Cubic TaVW2 from first principles

TaVW2 was built from TaNbW2 (Fm-3m) by replacing Nb by V.

Method
We optimised the atoms and lattice with plane-wave r2SCAN in VASP, keeping the symmetry. We then ran RPA@r2SCAN (VASP) on the result. For comparison we relaxed it with the hybrid HSE06 (VASP) and PBEsol (Quantum ESPRESSO).

Computing times, on virtual CPUs of a shared Intel Xeon server
Method | k-points | One run
r2SCAN (VASP) | 10×10×10 | not given
PBEsol (Quantum ESPRESSO) | 10×10×10 | 2.5 min on 1 CPU
SCAN (GPAW) | 10×10×10 | not given
HSEsol (VASP) | 8×8×8 | not given
HSE06 (VASP) | 8×8×8 | not given
RPA@r2SCAN (VASP) | n/a | not given
PBEsol+DMFT (w2dynamics) | 16×16×16 | not given
One run is the wall time to compute the 4-atom cell from scratch, at fixed geometry with those k-points, plus any analysis of its bands, orbitals and charges, which differs between methods. HSEsol (VASP) takes its exact exchange from every second k-point along each axis. HSE06 (VASP) takes its exact exchange from every second k-point along each axis. The RPA's time for a cell covers about twenty starts of its program, on the primitive cell and several k-meshes, which count as one run. DMFT's k-points and times are for primitive cells, which can have fewer atoms, and one run covers its bands and all the iterations of its loop.

The RPA's numerical error is about 5 meV per atom in a crystal with a clear gap and 15 in one without, or at times three times that, so it doesn't resolve smaller differences. The Fermi velocity is from interpolated bands, which at times puts it 10 to 20% too low. HSE06 tends to make a metal's bands too wide and its moments too large, so a GGA is often nearer to measurement. The density of states is a broadened average over interpolated bands, and can be 20% or more from the value at the Fermi level itself.

Structure
Cubic, Fm-3m (No. 225), with a = 6.313 Å
V 4b (0, 0, 1/2)
Ta 4a (0, 0, 0)
W 8c (1/4, 1/4, 1/4)

Properties
Property | Method and value
Formation energy (eV/atom) | r2SCAN gives −0.038, HSE06 gives −0.040, PBEsol gives −0.046, RPA@r2SCAN gives −0.040
Volume per atom (Å³) | r2SCAN gives 15.72, HSE06 gives 15.56, PBEsol gives 15.38
Bulk modulus (GPa) | r2SCAN gives 255, PBEsol gives 262
Density of states at E_F (states/eV per atom) | r2SCAN gives 0.80, HSE06 gives 0.65, PBEsol gives 0.77
Shear modulus (GPa) | r2SCAN gives 54, PBEsol gives 69
Debye temperature from elasticity (K) | r2SCAN gives 248, PBEsol gives 280
Mean Fermi velocity (10⁵ m/s) | r2SCAN gives 5.9, HSE06 gives 7.1, PBEsol gives 6.1

It has no band gap in r2SCAN, and the states at the Fermi level are mainly W d and V d. It has none in HSEsol or HSE06 either. VdW-DF2 in the program VASP disagrees on the volume per atom, giving 16.83 Å³. Dynamical mean-field theory (PBEsol+DMFT in w2dynamics; U = 4.9 eV and J = 0.64 eV on V d) describes the paramagnet at 600 K. Such results depend on U and J. The paramagnet is a Fermi liquid. It has a mass enhancement of 1.1 and no large unscreened d moment.

Stability
At 0 K, vdW-DF2 in the program VASP finds no imaginary vibration at the zone centre.